Relaxed structures: RhPt3

In RhPt3, every Rh atom was replaced by Ru, Ag or Au. Each began in the structure of RhPt3, and the atoms and the lattice relaxed within its symmetry.

RhPt3 (Pmmm), relaxed in r2SCAN+rVV10:
{"group": "Pmmm", "cell": {"a": 2.753, "b": 3.888, "c": 5.508}, "sites": [["Pt", "1c", 0, 0, 0.5], ["Pt", "2t", 0.5, 0.5, 0.2453], ["Rh", "1a", 0, 0, 0]]}

RuPt3 (Pmmm), relaxed in r2SCAN+rVV10:
{"group": "Pmmm", "cell": {"a": 2.748, "b": 3.875, "c": 5.507}, "sites": [["Pt", "1c", 0, 0, 0.5], ["Pt", "2t", 0.5, 0.5, 0.2417], ["Ru", "1a", 0, 0, 0]]}

AgPt3 (Pmmm), relaxed in r2SCAN+rVV10:
{"group": "Pmmm", "cell": {"a": 2.763, "b": 4.041, "c": 5.541}, "sites": [["Ag", "1a", 0, 0, 0], ["Pt", "1c", 0, 0, 0.5], ["Pt", "2t", 0.5, 0.5, 0.2566]]}

AuPt3 (Pmmm), relaxed in r2SCAN+rVV10:
{"group": "Pmmm", "cell": {"a": 2.805, "b": 3.974, "c": 5.597}, "sites": [["Au", "1a", 0, 0, 0], ["Pt", "1c", 0, 0, 0.5], ["Pt", "2t", 0.5, 0.5, 0.2568]]}

AuPt3 (Pmmm), held on the lattice of RhPt3, relaxed in r2SCAN:
{"group": "Pmmm", "cell": {"a": 2.763, "b": 3.903, "c": 5.529}, "sites": [["Au", "1a", 0, 0, 0], ["Pt", "1c", 0, 0, 0.5], ["Pt", "2t", 0.5, 0.5, 0.2556]]}

AuPt3 (Pmmm), held on the lattice of RhPt3, relaxed in PBEsol:
{"group": "Pmmm", "cell": {"a": 2.746, "b": 3.885, "c": 5.495}, "sites": [["Au", "1a", 0, 0, 0], ["Pt", "1c", 0, 0, 0.5], ["Pt", "2t", 0.5, 0.5, 0.2551]]}

AuPt3 (Pmmm), held on the lattice of RhPt3, relaxed in r2SCAN+rVV10:
{"group": "Pmmm", "cell": {"a": 2.753, "b": 3.888, "c": 5.508}, "sites": [["Au", "1a", 0, 0, 0], ["Pt", "1c", 0, 0, 0.5], ["Pt", "2t", 0.5, 0.5, 0.2553]]}
